Relaxed structures: BaCa3Al8

In BaCa3Al8, one Al atom in 24 (site 2 of 4) was replaced by Zn, In or Sn. All runs used one cell of 36 atoms, in which the atoms and the lattice relaxed.

BaCa3Al8 (Cm), relaxed in r2SCAN:
{"group": "Cm", "cell": {"a": 9.939, "b": 5.728, "c": 9.993, "beta": 109.36}, "sites": [["Al", "2a", 0.1869, 0, 0.5619], ["Al", "2a", 0.1876, 0.5, 0.0613], ["Al", "2a", 0.4353, 0, 0.8031], ["Al", "2a", 0.4389, 0.5, 0.3191], ["Al", "4b", 0.1839, 0.2511, 0.8032], ["Al", "4b", 0.1901, 0.2509, 0.3191], ["Ba", "2a", 0.4998, 0.5, 0.0002], ["Ca", "2a", 0.3742, 0.5, 0.6221], ["Ca", "2a", 0.3754, 0, 0.1257], ["Ca", "2a", 0.4996, 0, 0.4989]]}

BaCa3Al8 (Cm), relaxed in PBEsol:
{"group": "Cm", "cell": {"a": 9.869, "b": 5.687, "c": 9.92, "beta": 109.37}, "sites": [["Al", "2a", 0.1869, 0, 0.5619], ["Al", "2a", 0.1874, 0.5, 0.0611], ["Al", "2a", 0.4355, 0, 0.8039], ["Al", "2a", 0.4387, 0.5, 0.3184], ["Al", "4b", 0.1842, 0.251, 0.804], ["Al", "4b", 0.1899, 0.2509, 0.3184], ["Ba", "2a", 0.4998, 0.5, 0.0002], ["Ca", "2a", 0.3743, 0.5, 0.6224], ["Ca", "2a", 0.3752, 0, 0.1253], ["Ca", "2a", 0.4997, 0, 0.499]]}

BaCa3Al8 (Cm), relaxed in HSE06:
{"group": "Cm", "cell": {"a": 9.971, "b": 5.744, "c": 10.026, "beta": 109.38}, "sites": [["Al", "2a", 0.1869, 0, 0.5621], ["Al", "2a", 0.1875, 0.5, 0.0609], ["Al", "2a", 0.4354, 0, 0.8036], ["Al", "2a", 0.4389, 0.5, 0.3186], ["Al", "4b", 0.1841, 0.2509, 0.8037], ["Al", "4b", 0.1899, 0.2506, 0.3187], ["Ba", "2a", 0.4998, 0.5, 0.0001], ["Ca", "2a", 0.3741, 0.5, 0.6219], ["Ca", "2a", 0.3754, 0, 0.126], ["Ca", "2a", 0.4997, 0, 0.499]]}

Zn substituting for Al (site 2 of 4) in BaCa3Al8 (Cm), 1 in 24, relaxed in r2SCAN:
36
Lattice="0.0087 -9.9195 0.0043 8.6036 -4.9673 0.0086 -2.8609 1.6517 9.4065" pbc="T T T"
Ba 8.61 -14.879 0.013
Ba 2.863 -4.964 0.004
Al 5.748 -13.229 0.585
Al 2.876 -8.27 0.581
Al 0.003 -3.31 0.576
Ca 2.882 -11.573 1.193
Ca 0.004 -6.612 1.196
Ca 5.739 -6.624 1.193
Al 5.745 -11.57 3.026
Al 1.457 -9.095 3.008
Al 4.318 -9.103 3.024
Al 7.168 -9.105 3.026
Al 2.881 -6.629 3.008
Al 1.429 -4.131 3.008
Al 4.313 -4.132 3.009
Al 7.163 -4.135 3.012
Al 0.002 -1.664 3.005
Ca 0.011 -6.616 4.699
Ca 5.742 -6.619 4.702
Ca 2.87 -1.658 4.698
Al 0.011 -9.919 5.292
Zn 5.744 -9.926 5.297
Al 2.872 -4.965 5.292
Ca 2.876 -8.27 5.857
Ca 0.014 -3.307 5.856
Ca 5.742 -3.321 5.861
Al -1.428 -5.785 7.546
Al 4.322 -10.75 7.553
Al 0.01 -8.257 7.558
Al 5.747 -8.283 7.553
Al 1.432 -5.795 7.558
Al 4.32 -5.798 7.56
Al 2.875 -3.3 7.56
Al -1.437 -0.834 7.556
Al 1.449 -0.837 7.556
Ba 2.879 -8.272 9.407

Zn substituting for Al (site 2 of 4) in BaCa3Al8 (Cm), 1 in 24, relaxed in PBEsol:
36
Lattice="0.0073 -9.8515 0.0041 8.5426 -4.9321 0.0082 -2.8409 1.6402 9.3303" pbc="T T T"
Al 5.705 -13.138 0.578
Al 2.854 -8.213 0.575
Al 0.002 -3.287 0.57
Ca 2.86 -11.493 1.179
Ca 0.003 -6.566 1.181
Ca 5.698 -6.578 1.179
Al 7.12 -13.956 2.985
Al 5.704 -11.489 3.001
Al 1.445 -9.032 2.977
Al 4.286 -9.04 2.998
Al 7.116 -9.042 3.001
Al 2.86 -6.583 2.977
Al 1.418 -4.103 2.977
Al 4.282 -4.102 2.977
Al 0.001 -1.653 2.972
Ca 0.01 -6.57 4.662
Ca 5.701 -6.573 4.664
Ca 2.85 -1.646 4.66
Al 0.01 -9.852 5.249
Al 2.852 -4.93 5.249
Zn 5.703 -9.858 5.255
Ca 2.854 -8.213 5.812
Ca 0.013 -3.284 5.811
Ca 5.701 -3.297 5.816
Al 4.29 -10.675 7.493
Al 0.01 -8.201 7.505
Al 5.705 -8.225 7.493
Al 1.422 -5.755 7.505
Al 4.288 -5.759 7.507
Al -1.419 -5.746 7.488
Al 2.854 -3.277 7.507
Al -1.427 -0.829 7.503
Al 1.438 -0.83 7.503
Ba 5.706 -13.136 9.341
Ba 2.859 -8.215 9.331
Ba 0.001 -3.289 9.332

Zn substituting for Al (site 2 of 4) in BaCa3Al8 (Cm), 1 in 24, relaxed in HSE06:
36
Lattice="0.0095 -9.9544 0.0042 8.6351 -4.9855 0.0083 -2.8716 1.6579 9.4438" pbc="T T T"
Ba 8.643 -14.934 0.012
Ba 2.876 -4.981 0.004
Al 5.771 -13.274 0.581
Al 2.887 -8.299 0.58
Al 0.003 -3.324 0.573
Ca 2.893 -11.613 1.199
Ca 0.005 -6.635 1.205
Ca 5.76 -6.648 1.199
Al 5.766 -11.614 3.021
Al 1.46 -9.128 3.016
Al 4.332 -9.134 3.021
Al 7.197 -9.135 3.021
Al 2.891 -6.65 3.016
Al 4.327 -4.151 3.019
Al 7.189 -4.155 3.019
Al 1.439 -4.143 3.015
Al 0.004 -1.666 3.014
Ca 0.013 -6.64 4.717
Ca 5.763 -6.641 4.721
Ca 2.879 -1.665 4.717
Al 0.012 -9.953 5.315
Zn 5.765 -9.961 5.319
Al 2.882 -4.983 5.315
Ca 2.885 -8.298 5.878
Ca 0.016 -3.318 5.879
Ca 5.763 -3.335 5.883
Al 4.337 -10.79 7.6
Al 0.011 -8.287 7.591
Al 5.769 -8.31 7.6
Al -1.431 -5.807 7.591
Al 1.438 -5.815 7.591
Al 4.336 -5.815 7.595
Al 2.884 -3.315 7.596
Al -1.441 -0.835 7.592
Al 1.451 -0.842 7.591
Ba 2.888 -8.3 9.438

In substituting for Al (site 2 of 4) in BaCa3Al8 (Cm), 1 in 24, relaxed in r2SCAN:
36
Lattice="0.0083 -9.9416 0 8.6221 -4.978 0.0001 -2.874 1.6593 9.4921" pbc="T T T"
Ba 2.882 -4.968 0.015
Ba -0.001 -0.007 0.015
Al 2.881 -8.288 0.585
Al 0.01 -3.313 0.583
Al 5.751 -3.325 0.583
Ca 0.008 -6.629 1.205
Ca 5.752 -6.633 1.194
Ca 2.875 -1.66 1.194
Al 5.754 -11.64 2.951
Al 1.445 -9.112 3.035
Al 4.284 -9.098 2.955
Al 7.22 -9.1 2.951
Al 2.877 -6.632 3.035
Al 7.18 -4.15 3.033
Al 1.439 -4.138 3.033
Al 4.315 -4.148 3.038
Al 0.004 -1.658 3.038
Ca 0.015 -6.633 4.731
Ca 5.751 -6.62 4.731
Ca 2.863 -1.666 4.731
Al 0.007 -9.937 5.333
In 5.75 -9.944 5.33
Al 2.872 -4.975 5.333
Ca 2.868 -8.28 5.905
Ca 0.017 -3.307 5.909
Ca 5.749 -3.334 5.909
Al 0 -8.281 7.618
Al 1.434 -5.796 7.618
Al 4.32 -5.803 7.619
Al 2.875 -3.314 7.622
Al -1.437 -0.828 7.622
Al 1.44 -0.836 7.619
Al 4.288 -10.797 7.693
Al 5.757 -8.252 7.693
Al -1.399 -5.817 7.692
Ba 2.869 -8.281 9.474

In substituting for Al (site 2 of 4) in BaCa3Al8 (Cm), 1 in 24, relaxed in PBEsol:
36
Lattice="0.008 -9.8695 -0.0002 8.5593 -4.9417 -0.0003 -2.8534 1.6474 9.4198" pbc="T T T"
Ba 2.86 -4.932 0.014
Ba -0.002 -0.006 0.015
Al 2.86 -8.228 0.577
Al 0.011 -3.285 0.577
Al 5.706 -3.304 0.577
Ca 0.008 -6.581 1.191
Ca 5.71 -6.585 1.18
Ca 2.854 -1.648 1.18
Al 5.713 -11.549 2.925
Al 4.258 -9.035 2.928
Al 7.162 -9.038 2.925
Al 1.436 -9.046 3.004
Al 2.856 -6.585 3.004
Al 1.427 -4.109 3.003
Al 4.284 -4.117 3.006
Al 7.127 -4.119 3.003
Al 0.004 -1.647 3.006
Ca 0.015 -6.585 4.697
Ca 5.709 -6.572 4.695
Ca 2.842 -1.653 4.695
Al 0.006 -9.865 5.293
In 5.708 -9.872 5.289
Al 2.851 -4.938 5.293
Ca 2.848 -8.221 5.862
Ca 0.016 -3.283 5.866
Ca 5.707 -3.309 5.866
Al 4.263 -10.714 7.639
Al 0 -8.219 7.569
Al 5.714 -8.2 7.639
Al -1.396 -5.771 7.639
Al 1.423 -5.755 7.569
Al 4.289 -5.761 7.569
Al 2.854 -3.288 7.572
Al -1.429 -0.823 7.573
Al 1.43 -0.829 7.569
Ba 2.849 -8.221 9.402

In substituting for Al (site 2 of 4) in BaCa3Al8 (Cm), 1 in 24, relaxed in HSE06:
36
Lattice="0.0097 -9.9714 -0.0009 8.6501 -4.9941 -0.0017 -2.8848 1.6655 9.5234" pbc="T T T"
Ba 2.891 -4.984 0.013
Ba -0.001 -0.006 0.014
Al 2.893 -8.314 0.582
Al 0.011 -3.323 0.58
Al 5.769 -3.336 0.579
Ca 5.77 -6.653 1.198
Ca 0.009 -6.649 1.21
Ca 2.884 -1.665 1.199
Al 5.773 -11.674 2.953
Al 1.45 -9.142 3.039
Al 4.301 -9.127 2.958
Al 7.243 -9.128 2.953
Al 2.888 -6.65 3.039
Al 1.445 -4.152 3.037
Al 4.325 -4.161 3.043
Al 7.204 -4.164 3.036
Al 0.003 -1.66 3.044
Ca 0.016 -6.653 4.747
Ca 5.77 -6.64 4.746
Ca 2.871 -1.671 4.747
In 5.768 -9.974 5.348
Al 0.008 -9.964 5.351
Al 2.879 -4.99 5.351
Ca 2.877 -8.305 5.922
Ca 0.017 -3.316 5.927
Ca 5.767 -3.345 5.926
Al -0.002 -8.307 7.647
Al 1.439 -5.811 7.647
Al 4.333 -5.819 7.649
Al 1.443 -0.837 7.65
Al 4.303 -10.829 7.72
Al 5.776 -8.278 7.72
Al -1.405 -5.833 7.721
Al 2.884 -3.326 7.653
Al -1.442 -0.829 7.654
Ba 2.879 -8.306 9.503

Sn substituting for Al (site 2 of 4) in BaCa3Al8 (Cm), 1 in 24, relaxed in r2SCAN:
36
Lattice="0.0011 -9.9291 -0.002 8.6005 -4.9655 -0.0041 -2.8702 1.6571 9.5243" pbc="T T T"
Ba 2.881 -4.958 0.019
Ba 0.001 -0.016 0.021
Al 2.866 -8.274 0.584
Al 0.01 -3.306 0.588
Al 5.736 -3.32 0.586
Ca 0.005 -6.622 1.205
Ca 5.734 -6.617 1.198
Ca 2.864 -1.657 1.2
Al 5.731 -11.622 2.935
Al 4.263 -9.08 2.936
Al 7.198 -9.081 2.935
Al 1.435 -9.1 3.046
Al 2.866 -6.621 3.046
Al 1.431 -4.133 3.046
Al 4.304 -4.134 3.047
Al 7.162 -4.138 3.044
Al -0.001 -1.66 3.049
Ca 0.001 -6.619 4.745
Ca 5.733 -6.613 4.743
Ca 2.86 -1.657 4.745
Al -0.002 -9.924 5.348
Sn 5.728 -9.926 5.341
Al 2.861 -4.964 5.348
Ca 2.861 -8.271 5.919
Ca 0.001 -3.307 5.927
Ca 5.732 -3.312 5.925
Al -0.01 -8.266 7.636
Al 1.422 -5.787 7.636
Al 4.305 -5.794 7.634
Al 2.867 -3.302 7.64
Al -1.44 -0.832 7.642
Al 1.437 -0.831 7.636
Al 4.269 -10.781 7.735
Al 5.739 -8.235 7.735
Al -1.403 -5.809 7.74
Ba 2.852 -8.266 9.506

Sn substituting for Al (site 2 of 4) in BaCa3Al8 (Cm), 1 in 24, relaxed in PBEsol:
36
Lattice="0.0022 -9.8594 -0.0019 8.5419 -4.9317 -0.0037 -2.8504 1.6457 9.4464" pbc="T T T"
Ba 2.86 -4.923 0.017
Ba 0 -0.014 0.019
Al 2.848 -8.216 0.577
Al 0.012 -3.279 0.581
Al 5.694 -3.302 0.579
Ca 0.006 -6.576 1.19
Ca 5.696 -6.572 1.183
Ca 2.845 -1.646 1.185
Al 5.694 -11.536 2.908
Al 4.24 -9.02 2.91
Al 7.146 -9.022 2.908
Al 1.427 -9.037 3.013
Al 2.848 -6.575 3.013
Al 1.421 -4.105 3.014
Al 4.276 -4.105 3.014
Al 7.114 -4.109 3.012
Al -0.001 -1.649 3.016
Ca 0.002 -6.573 4.708
Ca 5.694 -6.568 4.706
Ca 2.841 -1.646 4.708
Al -0.001 -9.855 5.305
Sn 5.69 -9.857 5.298
Al 2.843 -4.93 5.305
Ca 2.843 -8.214 5.873
Ca 0.001 -3.284 5.88
Ca 5.693 -3.289 5.878
Al -0.008 -8.208 7.583
Al 4.276 -5.754 7.58
Al 1.413 -5.747 7.583
Al 2.847 -3.279 7.587
Al -1.43 -0.825 7.588
Al 1.428 -0.825 7.582
Al 4.245 -10.702 7.678
Al 5.699 -8.183 7.678
Al -1.396 -5.766 7.681
Ba 2.834 -8.208 9.429

Sn substituting for Al (site 2 of 4) in BaCa3Al8 (Cm), 1 in 24, relaxed in HSE06:
36
Lattice="0.002 -9.9543 -0.0023 8.6236 -4.9789 -0.0046 -2.8783 1.6618 9.5594" pbc="T T T"
Ba 2.888 -4.971 0.018
Ba 0.001 -0.014 0.02
Al 2.877 -8.296 0.58
Al 0.012 -3.313 0.587
Al 5.75 -3.331 0.585
Ca 0.005 -6.638 1.211
Ca 5.75 -6.635 1.204
Ca 2.873 -1.661 1.206
Al 5.748 -11.647 2.941
Al 4.278 -9.105 2.942
Al 7.214 -9.107 2.941
Al 7.184 -4.149 3.05
Al 1.439 -9.127 3.051
Al 2.877 -6.636 3.051
Al 1.437 -4.146 3.052
Al 4.314 -4.144 3.051
Al -0.003 -1.663 3.054
Ca 0 -6.636 4.764
Ca 5.748 -6.631 4.761
Ca 2.868 -1.661 4.763
Sn 5.743 -9.951 5.36
Al -0.002 -9.949 5.37
Al 2.868 -4.977 5.37
Ca 2.869 -8.292 5.938
Ca 0.001 -3.315 5.947
Ca 5.747 -3.321 5.945
Al -0.01 -8.288 7.67
Al 1.426 -5.801 7.67
Al 4.315 -5.81 7.667
Al 2.875 -3.309 7.674
Al -1.445 -0.834 7.677
Al 1.441 -0.831 7.669
Al 4.285 -10.806 7.766
Al 5.754 -8.261 7.766
Al -1.41 -5.821 7.771
Ba 2.861 -8.287 9.541
